Relaxed structures: NiSi

Films of NiSi were cut with (110) or (101) faces. Each has the bulk's composition, and bare surfaces. The in-plane lattice was held at the bulk's, and all atoms relaxed.

NiSi (P4/mmm), relaxed in r2SCAN (VASP):
{"group": "P4/mmm", "cell": {"a": 2.583, "c": 3.277}, "sites": [["Ni", "1b", 0, 0, 0.5], ["Si", "1c", 0.5, 0.5, 0]]}

The (110) surface of NiSi (P4/mmm), 9.2 Å film, relaxed in r2SCAN (VASP):
10
Lattice="3.2764 0 0 0 3.6526 0 0 0 20.3906" pbc="T T F"
Si 0 2.3 6.473
Ni 1.638 0.473 6.665
Si 0 0.473 8.349
Ni 1.638 2.3 8.4
Ni 1.638 0.473 10.195
Si 0 2.3 10.195
Si 0 0.473 12.042
Ni 1.638 2.3 11.991
Ni 1.638 0.473 13.725
Si 0 2.3 13.917

The (110) surface of NiSi (P4/mmm), 9.2 Å film, relaxed in PBEsol (VASP):
10
Lattice="3.2397 0 0 0 3.6836 0 0 0 20.3906" pbc="T T F"
Si 0 2.319 6.428
Ni 1.62 0.477 6.647
Si 0 0.477 8.335
Ni 1.62 2.319 8.38
Ni 1.62 0.477 10.195
Si 0 2.319 10.195
Ni 1.62 2.319 12.011
Si 0 0.477 12.056
Ni 1.62 0.477 13.744
Si 0 2.319 13.962

The (101) surface of NiSi (P4/mmm), 10.1 Å film, relaxed in r2SCAN (VASP):
10
Lattice="4.1715 0 0 0 2.5828 0 0 0 21.1104" pbc="T T F"
Si 2.984 0 6.426
Ni 0.884 1.291 6.548
Si 1.285 0 8.479
Ni 3.357 1.291 8.572
Si 3.801 0 10.555
Ni 1.715 1.291 10.555
Ni 0.074 1.291 12.538
Si 2.146 0 12.632
Ni 2.546 1.291 14.562
Si 0.447 0 14.685

The (101) surface of NiSi (P4/mmm), 10.1 Å film, relaxed in PBEsol (VASP):
10
Lattice="4.1572 0 0 0 2.6042 0 0 0 21.1104" pbc="T T F"
Si 3.087 0 6.425
Ni 0.994 1.302 6.558
Si 1.333 0 8.485
Ni 3.4 1.302 8.569
Si 3.788 0 10.555
Ni 1.71 1.302 10.555
Ni 0.019 1.302 12.542
Si 2.086 0 12.625
Ni 2.425 1.302 14.552
Si 0.332 0 14.686
